Relaxed structures: KLaHf2O6

In KLaHf2O6, every Hf atom was replaced by Ti, Zr or Nb. Each began in the structure of KLaHf2O6, and the atoms and the lattice relaxed within its symmetry.

KLaHf2O6 (P4/mmm), unstable to distortion according to a learned potential, relaxed in r2SCAN:
{"group": "P4/mmm", "cell": {"a": 4.091, "c": 8.268}, "sites": [["Hf", "2g", 0, 0, 0.247], ["K", "1c", 0.5, 0.5, 0], ["La", "1d", 0.5, 0.5, 0.5], ["O", "1a", 0, 0, 0], ["O", "1b", 0, 0, 0.5], ["O", "4i", 0, 0.5, 0.2812]]}

KLaNb2O6 (P4/mmm), unstable to distortion according to a learned potential, relaxed in r2SCAN:
{"group": "P4/mmm", "cell": {"a": 4.047, "c": 8.01}, "sites": [["K", "1c", 0.5, 0.5, 0], ["La", "1d", 0.5, 0.5, 0.5], ["Nb", "2g", 0, 0, 0.248], ["O", "1a", 0, 0, 0], ["O", "1b", 0, 0, 0.5], ["O", "4i", 0, 0.5, 0.2688]]}

KLaTi2O6 (P4/mmm), held on the lattice of KLaHf2O6, relaxed in r2SCAN:
{"group": "P4/mmm", "cell": {"a": 4.091, "c": 8.268}, "sites": [["K", "1c", 0.5, 0.5, 0], ["La", "1d", 0.5, 0.5, 0.5], ["O", "1a", 0, 0, 0], ["O", "1b", 0, 0, 0.5], ["O", "4i", 0, 0.5, 0.2741], ["Ti", "2g", 0, 0, 0.2459]]}
